Relaxed structures: SrZrPd2

In SrZrPd2, every Pd atom was replaced by Ni, Rh, Pt or Au. Each began in the structure of SrZrPd2, and the atoms and the lattice relaxed within its symmetry.

SrZrPd2 (P4/mmm), relaxed in AM05 (VASP):
{"group": "P4/mmm", "cell": {"a": 3.419, "c": 7.374}, "sites": [["Pd", "2h", 0.5, 0.5, 0.3085], ["Sr", "1a", 0, 0, 0], ["Zr", "1b", 0, 0, 0.5]]}

SrZrPd2 (P4/mmm), relaxed in MS0 (VASP):
{"group": "P4/mmm", "cell": {"a": 3.445, "c": 7.445}, "sites": [["Pd", "2h", 0.5, 0.5, 0.3104], ["Sr", "1a", 0, 0, 0], ["Zr", "1b", 0, 0, 0.5]]}

SrZrNi2 (P4/mmm), relaxed in PBEsol (our DFT code):
{"group": "P4/mmm", "cell": {"a": 3.303, "c": 7.02}, "sites": [["Ni", "2h", 0.5, 0.5, 0.3182], ["Sr", "1a", 0, 0, 0], ["Zr", "1b", 0, 0, 0.5]]}

SrZrNi2 (P4/mmm), relaxed in MS0 (VASP):
{"group": "P4/mmm", "cell": {"a": 3.328, "c": 7.118}, "sites": [["Ni", "2h", 0.5, 0.5, 0.3216], ["Sr", "1a", 0, 0, 0], ["Zr", "1b", 0, 0, 0.5]]}

SrZrNi2 (P4/mmm), relaxed in HSE06 (our DFT code):
{"group": "P4/mmm", "cell": {"a": 3.31, "c": 7.214}, "sites": [["Ni", "2h", 0.5, 0.5, 0.3209], ["Sr", "1a", 0, 0, 0], ["Zr", "1b", 0, 0, 0.5]]}

SrZrRh2 (P4/mmm), relaxed in PBEsol (our DFT code):
{"group": "P4/mmm", "cell": {"a": 3.276, "c": 7.343}, "sites": [["Rh", "2h", 0.5, 0.5, 0.2984], ["Sr", "1a", 0, 0, 0], ["Zr", "1b", 0, 0, 0.5]]}

SrZrRh2 (P4/mmm), relaxed in MS0 (VASP):
{"group": "P4/mmm", "cell": {"a": 3.305, "c": 7.441}, "sites": [["Rh", "2h", 0.5, 0.5, 0.3008], ["Sr", "1a", 0, 0, 0], ["Zr", "1b", 0, 0, 0.5]]}

SrZrRh2 (P4/mmm), relaxed in HSE06 (our DFT code):
{"group": "P4/mmm", "cell": {"a": 3.296, "c": 7.43}, "sites": [["Rh", "2h", 0.5, 0.5, 0.3005], ["Sr", "1a", 0, 0, 0], ["Zr", "1b", 0, 0, 0.5]]}

SrZrPt2 (P4/mmm), relaxed in MS0 (VASP):
{"group": "P4/mmm", "cell": {"a": 3.417, "c": 7.417}, "sites": [["Pt", "2h", 0.5, 0.5, 0.3081], ["Sr", "1a", 0, 0, 0], ["Zr", "1b", 0, 0, 0.5]]}

SrZrPt2 (P4/mmm), relaxed in HSE06 (our DFT code):
{"group": "P4/mmm", "cell": {"a": 3.404, "c": 7.535}, "sites": [["Pt", "2h", 0.5, 0.5, 0.3083], ["Sr", "1a", 0, 0, 0], ["Zr", "1b", 0, 0, 0.5]]}

SrZrAu2 (P4/mmm), unstable to distortion according to a learned potential, relaxed in PBEsol (our DFT code):
{"group": "P4/mmm", "cell": {"a": 3.509, "c": 7.41}, "sites": [["Au", "2h", 0.5, 0.5, 0.3013], ["Sr", "1a", 0, 0, 0], ["Zr", "1b", 0, 0, 0.5]]}

SrZrAu2 (P4/mmm), unstable to distortion according to a learned potential, relaxed in AM05 (VASP):
{"group": "P4/mmm", "cell": {"a": 3.512, "c": 7.418}, "sites": [["Au", "2h", 0.5, 0.5, 0.3022], ["Sr", "1a", 0, 0, 0], ["Zr", "1b", 0, 0, 0.5]]}

SrZrAu2 (P4/mmm), unstable to distortion according to a learned potential, relaxed in MS0 (VASP):
{"group": "P4/mmm", "cell": {"a": 3.538, "c": 7.453}, "sites": [["Au", "2h", 0.5, 0.5, 0.3059], ["Sr", "1a", 0, 0, 0], ["Zr", "1b", 0, 0, 0.5]]}

SrZrAu2 (P4/mmm), unstable to distortion according to a learned potential, relaxed in HSE06 (our DFT code):
{"group": "P4/mmm", "cell": {"a": 3.544, "c": 7.53}, "sites": [["Au", "2h", 0.5, 0.5, 0.3049], ["Sr", "1a", 0, 0, 0], ["Zr", "1b", 0, 0, 0.5]]}

SrZrAu2 (P4/mmm), held on the lattice of SrZrPd2, relaxed in r2SCAN (our DFT code):
{"group": "P4/mmm", "cell": {"a": 3.451, "c": 7.421}, "sites": [["Au", "2h", 0.5, 0.5, 0.2965], ["Sr", "1a", 0, 0, 0], ["Zr", "1b", 0, 0, 0.5]]}

SrZrAu2 (P4/mmm), held on the lattice of SrZrPd2, relaxed in PBEsol (our DFT code):
{"group": "P4/mmm", "cell": {"a": 3.416, "c": 7.347}, "sites": [["Au", "2h", 0.5, 0.5, 0.2942], ["Sr", "1a", 0, 0, 0], ["Zr", "1b", 0, 0, 0.5]]}

SrZrAu2 (P4/mmm), held on the lattice of SrZrPd2, relaxed in MS0 (VASP):
{"group": "P4/mmm", "cell": {"a": 3.445, "c": 7.445}, "sites": [["Au", "2h", 0.5, 0.5, 0.3011], ["Sr", "1a", 0, 0, 0], ["Zr", "1b", 0, 0, 0.5]]}

SrZrAu2 (P4/mmm), held on the lattice of SrZrPd2, relaxed in HSE06 (our DFT code):
{"group": "P4/mmm", "cell": {"a": 3.433, "c": 7.532}, "sites": [["Au", "2h", 0.5, 0.5, 0.2997], ["Sr", "1a", 0, 0, 0], ["Zr", "1b", 0, 0, 0.5]]}
